Trigonal Hf2Ti2AlN3 from first principles

Hf2Ti2AlN3 was derived from Zr2Ti2AlN3 (P-3m1; itself made from Ti4AlN3 by substitution) by replacing Zr by Hf.

How was it computed?
PBEsol: plane-wave DFT (VASP), gave the structure
PET-OMat-S: machine-learned potential, relaxed for itself

Computing times, on virtual CPUs of a shared server
Method | k-points | One run
PBEsol (VASP) | 11×11×1 | 7.7 min on 2 CPUs
LAK (VASP) | 11×11×1 | 31 min on 2 CPUs
PET-OMat-S | n/a | under 1 s on 1 CPU
One run is the wall time to compute the 16-atom cell from scratch, at fixed geometry with those k-points, plus any analysis of its bands, orbitals and charges, which differs between methods.

The density of states is a broadened average over interpolated bands, and can be 20% or more from the value at the Fermi level itself.

Where are the atoms?
The crystal is trigonal (P-3m1). Its primitive cell in POSCAR format:
Hf2Ti2AlN3
1.0
1.5359 -2.6602 0
1.5359 2.6602 0
0 0 23.982
N Al Ti Hf
6 2 4 4
Direct
0.6667 0.3333 0.1109
0.3333 0.6667 0.6001
0 0 0.5
0.6667 0.3333 0.3999
0.3333 0.6667 0.8891
0 0 0
0.6667 0.3333 0.7371
0.3333 0.6667 0.2629
0.3333 0.6667 0.4491
0.6667 0.3333 0.5509
0 0 0.6455
0 0 0.3545
0 0 0.1651
0 0 0.8349
0.6667 0.3333 0.9429
0.3333 0.6667 0.0571

What does the calculation predict?
Method | Formation energy (eV/atom) | Volume per atom (Å³) | Bulk modulus (GPa) | Density of states within 0.4 eV of E_F (states/eV per atom)
PBEsol | −1.598 | 12.25 | n/a | 0.29
PET-OMat-S | −1.454 | 12.64 | 187 | n/a

It has no band gap in PBEsol, and the states at the Fermi level are mainly Ti d and Hf d.

What is known of its stability?
At 0 K, PET-OMat-S finds no imaginary vibration in a supercell of 64 atoms.